Relaxed structures: K3AuO

In K3AuO, every K atom was replaced by Li or Rb. Each began in the structure of K3AuO, and the atoms and the lattice relaxed within its symmetry.

K3AuO (Pm-3m), relaxed in r2SCAN+rVV10 (VASP):
{"group": "Pm-3m", "cell": {"a": 5.186}, "sites": [["Au", "1a", 0, 0, 0], ["K", "3c", 0, 0.5, 0.5], ["O", "1b", 0.5, 0.5, 0.5]]}

K3AuO (Pm-3m), relaxed in PBE (CP2K):
{"group": "Pm-3m", "cell": {"a": 5.331}, "sites": [["Au", "1a", 0, 0, 0], ["K", "3c", 0, 0.5, 0.5], ["O", "1b", 0.5, 0.5, 0.5]]}

Li3AuO (Pm-3m), relaxed in r2SCAN (VASP):
{"group": "Pm-3m", "cell": {"a": 3.917}, "sites": [["Au", "1a", 0, 0, 0], ["Li", "3c", 0, 0.5, 0.5], ["O", "1b", 0.5, 0.5, 0.5]]}

Li3AuO (Pm-3m), relaxed in PBE (CP2K):
{"group": "Pm-3m", "cell": {"a": 3.982}, "sites": [["Au", "1a", 0, 0, 0], ["Li", "3c", 0, 0.5, 0.5], ["O", "1b", 0.5, 0.5, 0.5]]}

Rb3AuO (Pm-3m), relaxed in r2SCAN+rVV10 (VASP):
{"group": "Pm-3m", "cell": {"a": 5.464}, "sites": [["Au", "1a", 0, 0, 0], ["O", "1b", 0.5, 0.5, 0.5], ["Rb", "3c", 0, 0.5, 0.5]]}

Rb3AuO (Pm-3m), relaxed in PBE (CP2K):
{"group": "Pm-3m", "cell": {"a": 5.658}, "sites": [["Au", "1a", 0, 0, 0], ["O", "1b", 0.5, 0.5, 0.5], ["Rb", "3c", 0, 0.5, 0.5]]}

Rb3AuO (Pm-3m), held on the lattice of K3AuO, relaxed in PBE (CP2K):
{"group": "Pm-3m", "cell": {"a": 5.332}, "sites": [["Au", "1a", 0, 0, 0], ["O", "1b", 0.5, 0.5, 0.5], ["Rb", "3c", 0, 0.5, 0.5]]}
